Relaxed structures: ScCo2BSi

In ScCo2BSi, a fraction x of the B atoms was replaced by C. Every composition used one cell of 10 atoms with 2 of these sites, and the atoms and the lattice relaxed.

ScCo2BSi (Fmm2), relaxed in r2SCAN (our DFT code):
{"group": "Fmm2", "cell": {"a": 5.113, "b": 5.115, "c": 8.871}, "sites": [["B", "4a", 0, 0, 0.3787], ["Co", "8b", 0.25, 0.25, 0.2687], ["Sc", "4a", 0, 0, 0.9995], ["Si", "4a", 0, 0, 0.6241]]}

ScCo2BSi (Fmm2), relaxed in PBEsol (our DFT code):
{"group": "Fmm2", "cell": {"a": 5.083, "b": 5.085, "c": 8.855}, "sites": [["B", "4a", 0, 0, 0.3791], ["Co", "8b", 0.25, 0.25, 0.2692], ["Sc", "4a", 0, 0, 0.9996], ["Si", "4a", 0, 0, 0.6226]]}

ScCo2BSi (Fmm2), relaxed in BLYP (VASP):
{"group": "Fmm2", "cell": {"a": 5.209, "b": 5.211, "c": 9.028}, "sites": [["B", "4a", 0, 0, 0.3794], ["Co", "8b", 0.25, 0.25, 0.2693], ["Sc", "4a", 0, 0, 0.9986], ["Si", "4a", 0, 0, 0.6232]]}

ScCo2BSi (Fmm2), relaxed in BEEF-vdW (VASP):
{"group": "Fmm2", "cell": {"a": 5.145, "b": 5.147, "c": 8.915}, "sites": [["B", "4a", 0, 0, 0.3807], ["Co", "8b", 0.25, 0.25, 0.2689], ["Sc", "4a", 0, 0, 0.9999], ["Si", "4a", 0, 0, 0.6212]]}

ScCo2BSi (Fmm2), relaxed in r2SCAN+rVV10 (our DFT code):
{"group": "Fmm2", "cell": {"a": 5.103, "b": 5.104, "c": 8.851}, "sites": [["B", "4a", 0, 0, 0.3789], ["Co", "8b", 0.25, 0.25, 0.2687], ["Sc", "4a", 0, 0, 0.9996], ["Si", "4a", 0, 0, 0.6238]]}

ScCo2BSi (started in Fmm2), relaxed in HSE06 (our DFT code):
{"group": "I4mm", "cell": {"a": 3.628, "c": 8.721}, "sites": [["B", "2a", 0, 0, 0.6252], ["Co", "4b", 0, 0.5, 0.2312], ["Sc", "2a", 0, 0, 0.9989], ["Si", "2a", 0, 0, 0.3738]]}

ScCo2BSi (started in Fmm2), relaxed in HISS (our DFT code):
{"group": "I4mm", "cell": {"a": 3.63, "c": 8.609}, "sites": [["B", "2a", 0, 0, 0.3725], ["Co", "4b", 0, 0.5, 0.2687], ["Sc", "2a", 0, 0, 0.0021], ["Si", "2a", 0, 0, 0.6277]]}

Sc2Co4BCSi2 (Amm2), relaxed in PBEsol (our DFT code):
{"group": "Amm2", "cell": {"a": 5.039, "b": 5.036, "c": 8.803}, "sites": [["B", "2a", 0, 0, 0.6208], ["C", "2b", 0.5, 0, 0.1168], ["Co", "8f", 0.2552, 0.2462, 0.2297], ["Sc", "2a", 0, 0, 0.9998], ["Sc", "2b", 0.5, 0, 0.5024], ["Si", "2a", 0, 0, 0.3793], ["Si", "2b", 0.5, 0, 0.8827]]}

Sc2Co4BCSi2 (Amm2), relaxed in BLYP (VASP):
{"group": "Amm2", "cell": {"a": 5.171, "b": 5.168, "c": 8.963}, "sites": [["B", "2a", 0, 0, 0.3796], ["C", "2b", 0.5, 0, 0.8863], ["Co", "8f", 0.2549, 0.2464, 0.7698], ["Sc", "2a", 0, 0, 0.9996], ["Sc", "2b", 0.5, 0, 0.4965], ["Si", "2a", 0, 0, 0.6207], ["Si", "2b", 0.5, 0, 0.1176]]}

Sc2Co4BCSi2 (Amm2), relaxed in BEEF-vdW (VASP):
{"group": "Amm2", "cell": {"a": 5.105, "b": 5.101, "c": 8.859}, "sites": [["B", "2a", 0, 0, 0.3802], ["C", "2b", 0.5, 0, 0.8868], ["Co", "8f", 0.2551, 0.2462, 0.7697], ["Sc", "2a", 0, 0, 0.0009], ["Sc", "2b", 0.5, 0, 0.4976], ["Si", "2a", 0, 0, 0.6192], ["Si", "2b", 0.5, 0, 0.1159]]}

Sc2Co4BCSi2 (Amm2), relaxed in r2SCAN+rVV10 (our DFT code):
{"group": "Amm2", "cell": {"a": 5.055, "b": 5.052, "c": 8.805}, "sites": [["B", "2a", 0, 0, 0.3792], ["C", "2b", 0.5, 0, 0.8852], ["Co", "8f", 0.2551, 0.2462, 0.7694], ["Sc", "2a", 0, 0, 0.0001], ["Sc", "2b", 0.5, 0, 0.497], ["Si", "2a", 0, 0, 0.6216], ["Si", "2b", 0.5, 0, 0.1185]]}

Sc2Co4BCSi2 (Amm2), relaxed in HSE06 (our DFT code):
{"group": "Amm2", "cell": {"a": 5.073, "b": 5.069, "c": 8.696}, "sites": [["B", "2a", 0, 0, 0.3752], ["C", "2b", 0.5, 0, 0.8842], ["Co", "8f", 0.2555, 0.2459, 0.7695], ["Sc", "2a", 0, 0, 0.0013], ["Sc", "2b", 0.5, 0, 0.4975], ["Si", "2a", 0, 0, 0.6233], ["Si", "2b", 0.5, 0, 0.12]]}

Sc2Co4BCSi2 (Amm2), relaxed in HISS (our DFT code):
{"group": "Amm2", "cell": {"a": 5.073, "b": 5.068, "c": 8.582}, "sites": [["B", "2a", 0, 0, 0.3725], ["C", "2b", 0.5, 0, 0.8848], ["Co", "8f", 0.2556, 0.2456, 0.7692], ["Sc", "2a", 0, 0, 0.0027], ["Sc", "2b", 0.5, 0, 0.4978], ["Si", "2a", 0, 0, 0.6241], ["Si", "2b", 0.5, 0, 0.1208]]}

ScCo2CSi (Fmm2), relaxed in r2SCAN (our DFT code):
{"group": "Fmm2", "cell": {"a": 5.019, "b": 5.02, "c": 8.765}, "sites": [["C", "4a", 0, 0, 0.6125], ["Co", "8b", 0.25, 0.25, 0.2305], ["Sc", "4a", 0, 0, 0.0032], ["Si", "4a", 0, 0, 0.3836]]}

ScCo2CSi (Fmm2), relaxed in PBEsol (our DFT code):
{"group": "Fmm2", "cell": {"a": 4.992, "b": 4.994, "c": 8.739}, "sites": [["C", "4a", 0, 0, 0.6146], ["Co", "8b", 0.25, 0.25, 0.2293], ["Sc", "4a", 0, 0, 0.0023], ["Si", "4a", 0, 0, 0.3849]]}

ScCo2CSi (Fmm2), relaxed in BLYP (VASP):
{"group": "Fmm2", "cell": {"a": 5.133, "b": 5.135, "c": 8.88}, "sites": [["C", "4a", 0, 0, 0.6112], ["Co", "8b", 0.25, 0.25, 0.2305], ["Sc", "4a", 0, 0, 0.003], ["Si", "4a", 0, 0, 0.385]]}

ScCo2CSi (Fmm2), relaxed in BEEF-vdW (VASP):
{"group": "Fmm2", "cell": {"a": 5.06, "b": 5.062, "c": 8.8}, "sites": [["C", "4a", 0, 0, 0.6117], ["Co", "8b", 0.25, 0.25, 0.2302], ["Sc", "4a", 0, 0, 0.002], ["Si", "4a", 0, 0, 0.3862]]}

ScCo2CSi (Fmm2), relaxed in r2SCAN+rVV10 (our DFT code):
{"group": "Fmm2", "cell": {"a": 5.007, "b": 5.008, "c": 8.75}, "sites": [["C", "4a", 0, 0, 0.6125], ["Co", "8b", 0.25, 0.25, 0.2305], ["Sc", "4a", 0, 0, 0.0031], ["Si", "4a", 0, 0, 0.3837]]}

ScCo2CSi (Fmm2), relaxed in HSE06 (our DFT code):
{"group": "Fmm2", "cell": {"a": 5.012, "b": 5.013, "c": 8.682}, "sites": [["C", "4a", 0, 0, 0.3868], ["Co", "8b", 0.25, 0.25, 0.2694], ["Sc", "4a", 0, 0, 0.9967], ["Si", "4a", 0, 0, 0.6174]]}
